Relaxed structures: MnPdCu4

One point defect at a time was put into MnPdCu4: Cu vacancy; Mn-on-Pd antisite. The perfect cell has 24 atoms. Its lattice was held, and the atoms relaxed.

MnPdCu4 (F-43m), spin-polarized, relaxed in r2SCAN:
{"group": "F-43m", "cell": {"a": 6.756}, "sites": [["Cu", "16e", 0.125, 0.125, 0.375], ["Mn", "4a", 0, 0, 0], ["Pd", "4d", 0.25, 0.25, 0.75]]}

MnPdCu4 (F-43m), spin-polarized, relaxed in PBEsol:
{"group": "F-43m", "cell": {"a": 6.69}, "sites": [["Cu", "16e", 0.125, 0.125, 0.375], ["Mn", "4a", 0, 0, 0], ["Pd", "4d", 0.25, 0.25, 0.75]]}

A neutral Cu vacancy in MnPdCu4 (F-43m), 24-atom cell, spin-polarized, relaxed in r2SCAN:
{"group": "R3m", "cell": {"a": 9.554, "c": 11.702}, "sites": [["Cu", "9b", 0.0827, 0.1654, 0.5291], ["Cu", "9b", 0.1657, 0.0828, 0.2215], ["Cu", "9b", 0.1668, 0.3335, 0.7083], ["Cu", "18c", 0.0826, 0.4159, 0.5415], ["Mn", "3a", 0, 0, 0.0033], ["Mn", "9b", 0.1708, 0.3416, 0.3311], ["Pd", "3a", 0, 0, 0.7466], ["Pd", "9b", 0.0093, 0.5046, 0.752]]}

A neutral Cu vacancy in MnPdCu4 (F-43m), 24-atom cell, spin-polarized, relaxed in PBEsol:
{"group": "R3m", "cell": {"a": 9.461, "c": 11.587}, "sites": [["Cu", "9b", 0.0828, 0.1656, 0.5257], ["Cu", "9b", 0.1658, 0.0829, 0.2253], ["Cu", "9b", 0.1668, 0.3336, 0.7083], ["Cu", "18c", 0.0827, 0.416, 0.5414], ["Mn", "3a", 0, 0, 0.0027], ["Mn", "9b", 0.1723, 0.3446, 0.3303], ["Pd", "3a", 0, 0, 0.7453], ["Pd", "9b", 0.012, 0.506, 0.7532]]}

A neutral Mn-on-Pd antisite in MnPdCu4 (F-43m), 24-atom cell, spin-polarized, relaxed in r2SCAN:
{"group": "P-43m", "cell": {"a": 6.756}, "sites": [["Cu", "4e", 0.3747, 0.3747, 0.6253], ["Cu", "12i", 0.124, 0.124, 0.6267], ["Mn", "1a", 0, 0, 0], ["Mn", "4e", 0.2554, 0.2554, 0.2554], ["Pd", "3c", 0, 0.5, 0.5]]}

A neutral Mn-on-Pd antisite in MnPdCu4 (F-43m), 24-atom cell, spin-polarized, relaxed in PBEsol:
{"group": "P-43m", "cell": {"a": 6.69}, "sites": [["Cu", "4e", 0.3747, 0.3747, 0.6253], ["Cu", "12i", 0.1238, 0.1238, 0.627], ["Mn", "1a", 0, 0, 0], ["Mn", "4e", 0.2557, 0.2557, 0.2557], ["Pd", "3c", 0, 0.5, 0.5]]}
